Orthorhombic Rb2SiO3 from first principles

This crystal was built from Cs2PbO3 (Cmc21) by replacing Pb by Si, then replacing Cs by Rb.

How was it computed?
We optimised the atoms and lattice with plane-wave PBE in VASP, keeping the symmetry. We then ran the hybrid HSE06@PBE (GPAW) on the result. For comparison we relaxed it with the machine-learned potential MACE-MPA-0+D3(BJ).

Computing times, on virtual CPUs of a shared server
Method | k-points | One run
PBE (VASP) | 4×4×5 | not given
r2SCAN+D4 (VASP) | 4×4×5 | not given
HSE06@PBE (GPAW) | 2×2×3 | 2.2 min on 4 CPUs
MACE-MPA-0+D3(BJ) | n/a | under 1 s on 1 CPU
One run is the wall time to compute the 12-atom cell from scratch, at fixed geometry with those k-points, plus any analysis of its bands, orbitals and charges, which differs between methods.

Where are the atoms?
The crystal is orthorhombic (Cmcm). Its primitive cell in POSCAR format:
Rb2SiO3
1.0
5.2213 -3.6991 0
5.2213 3.6991 0
0 0 5.0879
O Rb Si
6 4 2
Direct
0.2961 0.7039 0.7362
0.7039 0.2961 0.2362
0.8894 0.8894 0.9862
0.1106 0.1106 0.4862
0.1106 0.1106 0.9862
0.8894 0.8894 0.4862
0.1883 0.494 0.2362
0.494 0.1883 0.7362
0.8117 0.506 0.7362
0.506 0.8117 0.2362
0.0722 0.9278 0.7362
0.9278 0.0722 0.2362

What does the calculation predict?
Method | Band gap (eV) | Formation energy (eV/atom) | Volume per atom (Å³) | Mean static permittivity
PBE | 3.78 | −2.151 | 16.38 | 9.9
HSE06@PBE | 5.37 | n/a | n/a | n/a
MACE-MPA-0+D3(BJ) | n/a | −2.387 | 15.71 | n/a

In PBE the gap is direct; the valence edge is mainly O p; the conduction edge is mainly Rb s and O s.

What has been measured?
A sample of this composition has been made, with a cell that fits P21/c (Hoch and Röhr, 2001).

What is known of its stability?
At 0 K, PBE finds it unstable, with imaginary vibration at the zone centre (down to 86i cm⁻¹).